Relaxed structures: AlB2P2Sb

In AlB2P2Sb, a fraction x of the P atoms was replaced by As. Every composition used one cell of 12 atoms with 4 of these sites, and the atoms and the lattice relaxed.

AlB2AsPSb (Cm), relaxed in HISS:
{"group": "Cm", "cell": {"a": 19.141, "b": 3.625, "c": 6.282, "beta": 109.12}, "sites": [["Al", "2a", 0.0021, 0, 0.0083], ["Al", "2a", 0.4976, 0, 0.4913], ["As", "2a", 0.133, 0.5, 0.6347], ["As", "2a", 0.4464, 0, 0.7811], ["B", "2a", 0.1675, 0, 0.8453], ["B", "2a", 0.1677, 0.5, 0.3236], ["B", "2a", 0.3324, 0, 0.6668], ["B", "2a", 0.3377, 0.5, 0.1697], ["P", "2a", 0.1337, 0, 0.1323], ["P", "2a", 0.4464, 0.5, 0.2782], ["Sb", "2a", 0.2926, 0.5, 0.4565], ["Sb", "2a", 0.2928, 0, 0.9622]]}

AlB2As2Sb (started in P3m1), relaxed in HISS:
{"group": "Cm", "cell": {"a": 6.367, "b": 3.675, "c": 9.176, "beta": 90.0}, "sites": [["Al", "2a", 0, 0, 0.9999], ["As", "2a", 0, 0, 0.7319], ["As", "2a", 0.3333, 0, 0.1081], ["B", "2a", 0.1666, 0.5, 0.6613], ["B", "2a", 0.3333, 0, 0.3337], ["Sb", "2a", 0.1667, 0.5, 0.4151]]}
